Computed properties of BeCd4Se2Te3 (Cm)

The starting structure is that of CdTe (F-43m), with 1/5 of the Cd replaced by Be and 2/5 of the Te replaced by Se in one ordered arrangement.

How was it computed?
Structure relaxed by r2SCAN in the program VASP. Also run on that structure: the hybrid HSE06@PBE (GPAW). Relaxed separately: PBEsol (GPAW).

Computing times, on virtual CPUs of a shared Intel Xeon server
Method | k-points | One run
r2SCAN (VASP) | 5×4×5 | not given
r2SCAN (GPAW) | 5×4×5 | 18 min on 8 CPUs
PBEsol (GPAW) | 5×4×5 | 4.2 min on 4 CPUs
rSCAN (VASP) | 5×4×5 | not given
HSE06@PBE (GPAW) | 3×2×3 | 2.9 min on 4 CPUs
One run is the wall time to compute the 10-atom cell from scratch, at fixed geometry with those k-points, plus any analysis of its bands, orbitals and charges, which differs between methods.

Spin-orbit coupling is left out of the properties listed below, though the crystal holds Te.

What does the calculation predict?
Property | r2SCAN | HSE06@PBE | PBEsol
Band gap (eV) | 1.09 | 1.32 | 0.64
Formation energy (eV/atom) | −0.605 | n/a | −0.438
Volume per atom (Å³) | 29.80 | n/a | 28.77
Harmonic-mean electron mass (m_e) | 0.116 | n/a | 0.082

In r2SCAN the gap is direct; the valence edge is mainly Te p; the conduction edge is mainly Cd s and Te s.

What is known of its stability?
At 0 K, the machine-learned potential PET-OMAD-S finds no imaginary vibration in a supercell of 80 atoms.

Where are the atoms?
The crystal is monoclinic (Cm). Its primitive cell in JSON:
{"lattice_angstrom": [[0.0, 4.3696, 0.0], [-1.7052, 0.0, 5.9943], [11.3886, -2.1848, -0.0343]], "species": ["Be", "Se", "Se", "Cd", "Cd", "Cd", "Cd", "Te", "Te", "Te"], "fractional": [[0.0077, 0.031, 0.0153], [0.6958, 0.9256, 0.3915], [0.0904, 0.3207, 0.1809], [0.4074, 0.4274, 0.8148], [0.8006, 0.8136, 0.6012], [0.1885, 0.1613, 0.3769], [0.5959, 0.5777, 0.1919], [0.5062, 0.8162, 0.0125], [0.913, 0.1494, 0.8261], [0.2945, 0.5272, 0.589]]}